Relaxed structures: V4Rh

Films of V4Rh with (010) faces were cut to different thicknesses. Each has the bulk's composition, and bare surfaces. Indices refer to the conventional cell of the ordered crystal (C2/m). On the cubic axes of the simpler crystal in which V and Rh aren't told apart, (010) is of the type {110}. The in-plane lattice was held at the bulk's, and all atoms relaxed.

V4Rh (C2/m), relaxed in PBEsol:
{"group": "C2/m", "cell": {"a": 11.95, "b": 4.141, "c": 2.64, "beta": 97.19}, "sites": [["Rh", "2a", 0, 0, 0], ["V", "4i", 0.1005, 0.5, 0.4194], ["V", "4i", 0.2049, 0, 0.8045]]}

The (010) surface of V4Rh (C2/m), 4.1 Å film, relaxed in r2SCAN:
10
Lattice="11.9634 -0.0111 0 -0.2572 2.6582 0 0 0 15.0708" pbc="T T F"
V 3.621 0.207 6.637
V 10.564 0.873 6.556
V 1.142 1.774 6.556
V 8.085 2.44 6.637
Rh 5.853 1.324 6.692
Rh 0 0 8.379
V 2.232 1.116 8.434
V 9.474 1.531 8.434
V 7.252 0.439 8.515
V 4.454 2.208 8.515

The (010) surface of V4Rh (C2/m), 4.1 Å film, relaxed in PBEsol:
10
Lattice="11.9111 0 0 -0.2536 2.6278 0 0 0 15.0708" pbc="T T F"
V 3.599 0.213 6.634
V 10.535 0.88 6.572
V 1.122 1.748 6.572
V 8.058 2.415 6.634
Rh 5.829 1.314 6.668
Rh 0 0 8.403
V 2.229 1.101 8.437
V 9.428 1.527 8.437
V 7.205 0.434 8.499
V 4.453 2.194 8.499

The (010) surface of V4Rh (C2/m), 6.2 Å film, relaxed in r2SCAN:
15
Lattice="11.9634 -0.0111 0 -0.2572 2.6582 0 0 0 17.1415" pbc="T T F"
V 10.696 0.887 6.491
V 1.01 1.76 6.491
V 3.488 0.189 6.566
V 8.218 2.458 6.566
Rh 5.853 1.324 6.68
Rh 0 0 8.571
V 7.216 0.541 8.571
V 2.306 1.005 8.571
V 9.4 1.643 8.571
V 4.49 2.106 8.571
Rh 5.853 1.324 10.462
V 3.488 0.189 10.575
V 8.218 2.458 10.575
V 10.696 0.887 10.651
V 1.01 1.76 10.651

The (010) surface of V4Rh (C2/m), 6.2 Å film, relaxed in PBEsol:
15
Lattice="11.9111 0 0 -0.2536 2.6278 0 0 0 17.1415" pbc="T T F"
V 10.641 0.902 6.502
V 1.016 1.726 6.502
V 3.472 0.201 6.575
V 8.185 2.427 6.575
Rh 5.829 1.314 6.682
Rh 0 0 8.571
V 7.181 0.531 8.571
V 2.291 1.004 8.571
V 9.366 1.624 8.571
V 4.476 2.097 8.571
Rh 5.829 1.314 10.459
V 3.472 0.201 10.567
V 10.641 0.902 10.639
V 1.016 1.726 10.639
V 8.185 2.427 10.567

The (010) surface of V4Rh (C2/m), 8.3 Å film, relaxed in r2SCAN:
20
Lattice="11.9634 -0.0111 0 -0.2572 2.6582 0 0 0 19.2123" pbc="T T F"
V 10.694 0.873 6.528
V 1.012 1.775 6.528
V 3.472 0.218 6.573
Rh 5.853 1.324 6.626
V 8.234 2.43 6.573
V 7.178 0.503 8.522
V 4.529 2.145 8.522
Rh 0 0 8.615
V 2.322 1.043 8.564
V 9.384 1.604 8.564
V 3.531 0.28 10.648
Rh 5.853 1.324 10.597
V 8.176 2.367 10.648
V 10.639 0.81 10.69
V 1.067 1.837 10.69
Rh 0 0 12.586
V 2.381 1.106 12.64
V 9.325 1.541 12.64
V 7.123 0.44 12.684
V 4.584 2.207 12.684

The (010) surface of V4Rh (C2/m), 8.3 Å film, relaxed in PBEsol:
20
Lattice="11.9111 0 0 -0.2536 2.6278 0 0 0 19.2123" pbc="T T F"
V 10.644 0.887 6.548
V 1.013 1.741 6.548
V 3.467 0.213 6.584
Rh 5.829 1.314 6.63
V 8.19 2.415 6.584
V 7.146 0.493 8.527
V 4.512 2.134 8.527
Rh 0 0 8.621
V 2.313 1.031 8.57
V 9.345 1.597 8.57
V 3.516 0.283 10.643
Rh 5.829 1.314 10.591
V 8.141 2.345 10.643
V 10.594 0.82 10.685
V 1.063 1.807 10.685
Rh 0 0 12.583
V 2.361 1.101 12.629
V 9.296 1.526 12.629
V 7.096 0.427 12.664
V 4.562 2.201 12.664
